Relaxed structures: ZrMoS5

Hydrostatic pressure was applied to ZrMoS5. The atoms and the lattice relaxed at each pressure.

ZrMoS5 (Pm), at 2 GPa, relaxed in PBE (VASP) (doubtful: the cell's symmetry or starting geometry may have kept it from a lower structure):
{"group": "Pm", "cell": {"a": 4.738, "b": 4.511, "c": 7.568, "beta": 91.17}, "sites": [["Mo", "1a", 0.737, 0, 0.7602], ["S", "1a", 0.2447, 0, 0.8603], ["S", "1a", 0.6015, 0, 0.4818], ["S", "1a", 0.7356, 0, 0.0922], ["S", "1b", 0.1581, 0.5, 0.3284], ["S", "1b", 0.7787, 0.5, 0.7729], ["Zr", "1a", 0.2444, 0, 0.2042]]}

ZrMoS5 (Pm), at 4 GPa, relaxed in PBE (VASP):
{"group": "Pm", "cell": {"a": 4.695, "b": 4.203, "c": 7.628, "beta": 91.3}, "sites": [["Mo", "1a", 0.7116, 0, 0.2406], ["S", "1a", 0.2461, 0, 0.1325], ["S", "1a", 0.5661, 0, 0.5097], ["S", "1a", 0.7267, 0, 0.9145], ["S", "1b", 0.0895, 0.5, 0.6544], ["S", "1b", 0.926, 0.5, 0.2599], ["Zr", "1a", 0.2339, 0, 0.7884]]}

ZrMoS5 (Pm), at 6 GPa, relaxed in PBE (VASP):
{"group": "Pm", "cell": {"a": 4.659, "b": 4.15, "c": 7.575, "beta": 91.55}, "sites": [["Mo", "1a", 0.7142, 0, 0.241], ["S", "1a", 0.2462, 0, 0.131], ["S", "1a", 0.5664, 0, 0.5114], ["S", "1a", 0.7262, 0, 0.9149], ["S", "1b", 0.0807, 0.5, 0.65], ["S", "1b", 0.9337, 0.5, 0.2652], ["Zr", "1a", 0.2325, 0, 0.7865]]}
